Sc2CuSi2 (P4/mbm)

This crystal was modelled from Sc2AgSi2 (P4/mbm) by replacing Ag by Cu.

Our DFT code relaxed the cell in r2SCAN, with our DFT code's soft PAW datasets, plane waves to 500 eV, Gaussian smearing of 0.1 eV. A copy was also relaxed with the hybrid HSE06 (our DFT code) and PBEsol (our DFT code).

Computing times, on virtual CPUs of a shared AMD EPYC server
Method | k-points | One run
r2SCAN (our DFT code) | 5×5×7 | 34 s on 1 CPU
PBEsol (our DFT code) | 5×5×7 | 19 s on 1 CPU
SCAN (VASP) | 5×5×7 | not given
MS0 (VASP) | 5×5×7 | not given
HSE06 (our DFT code) | 5×5×7 | 33 s on 4 CPUs
One run is the wall time to compute the 10-atom cell from scratch, at fixed geometry with those k-points, plus any analysis of its bands, orbitals and charges, which differs between methods.

The resistivity is only the part that phonons cause in a perfect, ordered crystal, by the Boltzmann equation with harmonic phonons and no thermal expansion. In tests, half of 74 compounds measured 1.1 to 2 times r2SCAN's value, or 1.2 to 2.1 times PBEsol's, in part from their defects. A quarter measured more, carbides often several times as much, and a few about a third less than was computed. The mean over directions is the inverse of the mean conductivity, and is near a polycrystal's value. HSE06 tends to make a metal's bands too wide and its moments too large, so a GGA is often nearer to measurement.

data_Sc2CuSi2
_symmetry_space_group_name_H-M 'P4/mbm'
_symmetry_Int_Tables_number 127
_cell_length_a 6.351
_cell_length_b 6.351
_cell_length_c 4.102
_cell_angle_alpha 90
_cell_angle_beta 90
_cell_angle_gamma 90
loop_
_atom_site_label
_atom_site_fract_x
_atom_site_fract_y
_atom_site_fract_z
Si1 0.1324 0.3676 0.5
Sc1 0.3284 0.1716 0
Cu1 0 0 0.5

Property | Method and value
Formation energy (eV/atom) | r2SCAN gives −0.707, HSE06 gives −0.720, PBEsol gives −0.736
Volume per atom (Å³) | r2SCAN gives 16.54, HSE06 gives 16.68, PBEsol gives 16.14
Resistivity from phonons at 300 K (mean over directions), in μΩ cm | r2SCAN gives 34.5, PBEsol gives 36.8
Bulk modulus (GPa) | PBEsol gives 113

It has no band gap in r2SCAN, and the states at the Fermi level are mainly Sc d. It has none in HSE06 either.

At 0 K, r2SCAN finds no imaginary vibration in a supercell of 120 atoms.